Relaxed structures: V2MoO8

In V2MoO8, every O atom was replaced by S or Se. Each began in the structure of V2MoO8, and the atoms and the lattice relaxed within its symmetry.

V2MoO8 (Cmm2), relaxed in r2SCAN (VASP):
{"group": "Cmm2", "cell": {"a": 3.655, "b": 19.212, "c": 4.072}, "sites": [["Mo", "2a", 0, 0, 0.9743], ["O", "2a", 0, 0, 0.3922], ["O", "2b", 0, 0.5, 0.88], ["O", "4e", 0, 0.0978, 0.9017], ["O", "4e", 0, 0.1869, 0.3911], ["O", "4e", 0, 0.2909, 0.917], ["V", "4e", 0, 0.1879, 0.9984]]}

V2MoO8 (Cmm2), relaxed in PBEsol (VASP):
{"group": "Cmm2", "cell": {"a": 3.659, "b": 19.208, "c": 4.019}, "sites": [["Mo", "2a", 0, 0, 0.971], ["O", "2a", 0, 0, 0.3971], ["O", "2b", 0, 0.5, 0.8825], ["O", "4e", 0, 0.0978, 0.9035], ["O", "4e", 0, 0.1874, 0.3933], ["O", "4e", 0, 0.291, 0.9146], ["V", "4e", 0, 0.1882, 0.9947]]}

V2MoS8 (Cmm2), unstable to distortion according to a learned potential, relaxed in PBEsol (VASP):
{"group": "Cmm2", "cell": {"a": 4.359, "b": 22.216, "c": 5.769}, "sites": [["Mo", "2a", 0, 0, 0.9672], ["S", "2a", 0, 0, 0.6073], ["S", "2b", 0, 0.5, 0.0956], ["S", "4e", 0, 0.0982, 0.128], ["S", "4e", 0, 0.1851, 0.6279], ["S", "4e", 0, 0.2903, 0.1017], ["V", "4e", 0, 0.1886, 0.9759]]}

V2MoSe8 (Cmm2), unstable to distortion according to a learned potential, relaxed in PBEsol (VASP):
{"group": "Cmm2", "cell": {"a": 4.575, "b": 23.435, "c": 5.873}, "sites": [["Mo", "2a", 0, 0, 0.0395], ["Se", "2a", 0, 0, 0.415], ["Se", "2b", 0, 0.5, 0.8935], ["Se", "4e", 0, 0.098, 0.8667], ["Se", "4e", 0, 0.1878, 0.3858], ["Se", "4e", 0, 0.2912, 0.8843], ["V", "4e", 0, 0.1889, 0.0206]]}
